Computed properties of MgZrRuSn (F-43m)

MgZrRuSn was modelled from MgZrRuGa (F-43m; itself made from Sc2RuGa by substitution) by replacing Ga by Sn.

How was it computed?
GPAW relaxed the cell in PBEsol, with GPAW's PBE PAW data sets, plane waves to 550 eV, Gaussian smearing of 0.1 eV. A copy was also relaxed with the machine-learned potential SevenNet-l3i5.

Computing times, on virtual CPUs of a shared server
Method | k-points | One run
PBEsol (GPAW) | 10×10×10 | 3.4 min on 2 CPUs
r2SCAN (VASP) | 10×10×10 | not given
SevenNet-l3i5 | n/a | under 1 s on 1 CPU
One run is the wall time to compute the 4-atom cell from scratch, at fixed geometry with those k-points, plus any analysis of its bands, orbitals and charges, which differs between methods.

A machine-learned potential finds that this structure, once disturbed, distorts and gains at least 62 meV per atom. The density of states is a broadened average over interpolated bands, and can be 20% or more from the value at the Fermi level itself. The Fermi velocity is from interpolated bands, which at times puts it 10 to 20% too low.

What does the calculation predict?
Property | PBEsol | SevenNet-l3i5
Formation energy (eV/atom) | −0.238 | −0.177
Volume per atom (Å³) | 18.11 | 19.25
Density of states at E_F (states/eV per atom) | 0.45 | n/a
Mean Fermi velocity (10⁵ m/s) | 3.4 | n/a

It has no band gap in PBEsol, and the states at the Fermi level are mainly Ru d and Zr d.

What is known of its stability?
At 0 K, SevenNet-l3i5 finds it unstable, with imaginary vibration at the zone centre (down to 74i cm⁻¹).

Where are the atoms?
The crystal is cubic (F-43m). Its primitive cell in extended XYZ format, in Å:
4
Lattice="0 3.3089 3.3089 3.3089 0 3.3089 3.3089 3.3089 0" pbc="T T T"
Mg 4.963 4.963 4.963
Sn 3.309 3.309 3.309
Zr 1.654 1.654 1.654
Ru 0 0 0